Relaxed structures: In2GaSb3

Biaxial strain was applied to In2GaSb3 in the (001) plane. Positive strain is tensile. The atoms and the rest of the lattice relaxed, so that the only stress is the imposed one.

In2GaSb3 (I-4m2), +1% biaxial strain in the (001) plane, relaxed in PBE (VASP):
{"group": "I-4m2", "cell": {"a": 4.642, "c": 19.291}, "sites": [["Ga", "2b", 0, 0, 0.5], ["In", "4e", 0, 0, 0.1633], ["Sb", "2c", 0, 0.5, 0.25], ["Sb", "4f", 0, 0.5, 0.5763]]}

In2GaSb3 (I-4m2), +2% biaxial strain in the (001) plane, relaxed in PBE (VASP):
{"group": "I-4m2", "cell": {"a": 4.688, "c": 19.097}, "sites": [["Ga", "2b", 0, 0, 0.5], ["In", "4e", 0, 0, 0.1633], ["Sb", "2c", 0, 0.5, 0.25], ["Sb", "4f", 0, 0.5, 0.5763]]}

In2GaSb3 (I-4m2), +3% biaxial strain in the (001) plane, relaxed in PBE (VASP):
{"group": "I-4m2", "cell": {"a": 4.734, "c": 18.899}, "sites": [["Ga", "2b", 0, 0, 0.5], ["In", "4e", 0, 0, 0.1633], ["Sb", "2c", 0, 0.5, 0.25], ["Sb", "4f", 0, 0.5, 0.5763]]}

In2GaSb3 (I-4m2), +3% biaxial strain in the (001) plane, other dimensions held, relaxed in PBE (VASP):
{"group": "I-4m2", "cell": {"a": 4.734, "c": 19.491}, "sites": [["Ga", "2b", 0, 0, 0.5], ["In", "4e", 0, 0, 0.1634], ["Sb", "2c", 0, 0.5, 0.25], ["Sb", "4f", 0, 0.5, 0.5765]]}
